Crystal record: CrPt2 (I4/mmm)

The starting structure is a calculated one from the Alexandria database (agm003158084).

We optimised the atoms and lattice with plane-wave PBEsol in VASP, keeping the symmetry. For comparison we relaxed it with the machine-learned potential SevenNet-0.

Computing times, on virtual CPUs of a shared Intel Xeon server
Method | k-points | One run
PBEsol (VASP) | 10×10×10 | not given
MS1 (VASP) | 10×10×10 | not given
rSCAN (VASP) | 10×10×10 | not given
SevenNet-0 | n/a | under 1 s on 1 CPU
PBEsol+DMFT (w2dynamics) | 18×18×18 | 6.1 min on 8 CPUs
One run is the wall time to compute the 6-atom cell from scratch, at fixed geometry with those k-points, plus any analysis of its bands, orbitals and charges, which differs between methods. DMFT's k-points and times are for primitive cells, which can have fewer atoms, and one run covers its bands and all the iterations of its loop.

The anisotropy is the energy with the spins across an axis, as a mean over such directions, less that with them along it. Here that axis is the orthorhombic axis of 11.47 Å. It is the spin-orbit part alone, with no dipolar or shape energy, for a perfectly ordered crystal at 0 K, from the magnetic force theorem on a finer k-mesh than the one listed (in the first method, 17×17×17). In tests on 17 metals, PBEsol gave the measured sign for 16, but came within a factor of two for only 10. Bulk CrPt2 was computed with one antiparallel order, which can lower its symmetry. At its relaxed geometry under PBEsol, the parallel order ends about 205 meV per magnetic atom higher, and no other order was tried.

data_CrPt2
_symmetry_space_group_name_H-M 'I4/mmm'
_symmetry_Int_Tables_number 139
_cell_length_a 2.703
_cell_length_b 2.703
_cell_length_c 11.467
_cell_angle_alpha 90
_cell_angle_beta 90
_cell_angle_gamma 90
loop_
_atom_site_label
_atom_site_fract_x
_atom_site_fract_y
_atom_site_fract_z
Cr1 0 0 0
Pt1 0 0 0.3433

At 0 K, SevenNet-0 finds no imaginary vibration in a supercell of 48 atoms.

Property | PBEsol | SevenNet-0
Formation energy (eV/atom) | −0.301 | −0.275
Volume per atom (Å³) | 13.96 | 14.12
Magnetocrystalline anisotropy (positive for an easy axis), in meV/atom | −0.475 | n/a
Magnetocrystalline anisotropy per volume (positive for an easy axis), in MJ/m³ | −5.45 | n/a

It has no band gap in PBEsol, and the states at the Fermi level are mainly Cr d and Pt d. In GPAW, PBEsol gives a magnetocrystalline anisotropy (positive for an easy axis) of −0.427 meV/atom and a magnetocrystalline anisotropy per volume (positive for an easy axis) of −4.90 MJ/m³. Dynamical mean-field theory (PBEsol+DMFT in w2dynamics; U = 4.5 eV and J = 0.7 eV on Cr d) describes the paramagnet at 600 K. Such results depend on U and J. The paramagnet is a metal whose quasiparticles are damped, so its mass enhancement is rough. It has a mass enhancement of 2.1 and unscreened d moments of up to 1.3 μB.